Relaxed structures: Hf2GeSiO8

One point defect at a time was put into Hf2GeSiO8: O vacancy (next to 1 Ge); Hf vacancy (site 1 of 2); Si-on-Hf antisite (site 2 of 2). The perfect cell has 24 atoms. Its lattice was held, and the atoms relaxed.

A neutral O vacancy (next to 1 Ge) in Hf2GeSiO8 (I-4), 24-atom cell, relaxed in PBE (Quantum ESPRESSO):
23
Lattice="-2.4147 2.4147 5.2975 2.4147 -2.4147 5.2975 4.8294 4.8294 0" pbc="T T T"
O 3.585 3.208 1.813
O 1.218 1.59 1.852
Si 4.819 2.459 2.639
Hf 2.48 0.029 2.736
O 5.614 3.709 3.399
O -0.805 1.2 3.483
O 4.046 1.231 3.466
O 0.785 3.628 3.456
O 3.223 3.741 4.422
O 1.604 1.083 4.454
Hf 4.826 0.028 5.278
Ge 2.386 2.436 5.31
Hf 4.908 4.715 5.268
Ge -2.183 2.243 5.48
O 0.98 3.168 6.142
O 5.903 3.188 6.112
O 3.714 1.621 6.175
O 3.602 4.143 7.037
O 1.145 0.789 7.116
Si 2.398 -0.007 7.937
Hf 4.807 2.457 7.951
O 3.991 3.496 9.687
O 0.811 1.369 9.767

A neutral Si-on-Hf antisite (site 2 of 2) in Hf2GeSiO8 (I-4), 24-atom cell, relaxed in PBE (Quantum ESPRESSO):
24
Lattice="-2.4147 2.4147 5.2975 2.4147 -2.4147 5.2975 4.8294 4.8294 0" pbc="T T T"
O 3.63 3.213 1.795
O 1.389 1.421 2.045
Si 0.031 2.362 2.615
Si 4.824 2.446 2.644
Hf 2.445 4.785 2.625
Si 2.267 0.302 3.207
O 3.865 1.152 3.382
O 0.788 3.613 3.444
O 5.729 3.768 3.375
O -0.818 1.186 3.45
O 3.317 3.685 4.412
O 1.595 1.133 4.507
Ge 7.155 2.438 5.175
Hf 0.068 4.72 5.269
Hf -0.044 0.099 5.392
Ge 2.499 2.44 5.431
O -1.21 1.605 5.994
O 1.106 3.23 6.082
O 5.832 3.176 6.098
O 3.794 1.477 6.171
O 1.307 0.693 7
O 3.574 3.997 7.095
O 3.891 3.522 9.607
O 0.705 1.486 9.677
